Relaxed structures: Li2MnBr4

Superlattices of Li2MnBr4 and Li2MnCl4 were built with (100) interfaces. Each has n planes of Br and then n of Cl, and n was varied. Each stands free: its atoms and lattice relaxed, so the two kinds of layer share one in-plane lattice. The two pure crystals are given unstrained, in the same structure.

Li2MnBr4 (Cmmm), spin-polarized, relaxed in PBEsol (VASP):
{"group": "Cmmm", "cell": {"a": 7.691, "b": 10.874, "c": 3.813}, "sites": [["Br", "4g", 0.2406, 0.5, 0], ["Br", "4j", 0, 0.2562, 0.5], ["Li", "4e", 0.25, 0.25, 0], ["Mn", "2c", 0, 0.5, 0.5]]}

Li2MnBr4 (Cmmm), spin-polarized, relaxed in WC (GPAW):
{"group": "Cmmm", "cell": {"a": 7.723, "b": 10.91, "c": 3.826}, "sites": [["Br", "4g", 0.2401, 0.5, 0], ["Br", "4j", 0, 0.2563, 0.5], ["Li", "4e", 0.25, 0.25, 0], ["Mn", "2c", 0, 0.5, 0.5]]}

Li2MnBr2Cl2 (Cmmm), 1 + 1 superlattice, spin-polarized, relaxed in WC (GPAW):
{"group": "Cmmm", "cell": {"a": 7.806, "b": 10.174, "c": 3.752}, "sites": [["Br", "4j", 0, 0.2414, 0.5], ["Cl", "4g", 0.2184, 0.5, 0], ["Li", "4e", 0.25, 0.25, 0], ["Mn", "2c", 0, 0.5, 0.5]]}

Li2MnBr2Cl2 (Cmmm), 1 + 1 superlattice, spin-polarized, relaxed in r2SCAN (our DFT code):
{"group": "Cmmm", "cell": {"a": 7.876, "b": 10.266, "c": 3.801}, "sites": [["Br", "4j", 0, 0.2418, 0.5], ["Cl", "4g", 0.2184, 0.5, 0], ["Li", "4e", 0.25, 0.25, 0], ["Mn", "2c", 0, 0.5, 0.5]]}

Li2MnBr2Cl2 (Pmm2), 2 + 2 superlattice, spin-polarized, relaxed in WC (GPAW):
{"group": "Pmm2", "cell": {"a": 3.72, "b": 10.632, "c": 7.482}, "sites": [["Br", "1a", 0, 0, 0.7465], ["Br", "1b", 0, 0.5, 0.7489], ["Br", "2h", 0.5, 0.2525, 0.0033], ["Cl", "1a", 0, 0, 0.2715], ["Cl", "1b", 0, 0.5, 0.2328], ["Cl", "2h", 0.5, 0.2379, 0.4971], ["Li", "2g", 0, 0.2507, 0.7369], ["Li", "2g", 0, 0.2523, 0.2631], ["Mn", "1c", 0.5, 0, 0.494], ["Mn", "1d", 0.5, 0.5, 0.0055]]}

Li2MnBr2Cl2 (Pmm2), 2 + 2 superlattice, spin-polarized, relaxed in r2SCAN (our DFT code):
{"group": "Pmm2", "cell": {"a": 3.765, "b": 10.753, "c": 7.547}, "sites": [["Br", "1a", 0, 0, 0.7451], ["Br", "1b", 0, 0.5, 0.7492], ["Br", "2h", 0.5, 0.2534, 0.0042], ["Cl", "1a", 0, 0, 0.2712], ["Cl", "1b", 0, 0.5, 0.2337], ["Cl", "2h", 0.5, 0.2377, 0.4966], ["Li", "2g", 0, 0.2507, 0.737], ["Li", "2g", 0, 0.2529, 0.2631], ["Mn", "1c", 0.5, 0, 0.493], ["Mn", "1d", 0.5, 0.5, 0.006]]}

Li2MnCl4 (Cmmm), spin-polarized, relaxed in WC (GPAW):
{"group": "Cmmm", "cell": {"a": 7.229, "b": 10.28, "c": 3.617}, "sites": [["Cl", "4g", 0.2399, 0.5, 0], ["Cl", "4j", 0, 0.2571, 0.5], ["Li", "4e", 0.25, 0.25, 0], ["Mn", "2c", 0, 0.5, 0.5]]}

Li2MnCl4 (Cmmm), spin-polarized, relaxed in r2SCAN (our DFT code):
{"group": "Cmmm", "cell": {"a": 7.287, "b": 10.394, "c": 3.657}, "sites": [["Cl", "4g", 0.2397, 0.5, 0], ["Cl", "4j", 0, 0.2576, 0.5], ["Li", "4e", 0.25, 0.25, 0], ["Mn", "2c", 0, 0.5, 0.5]]}
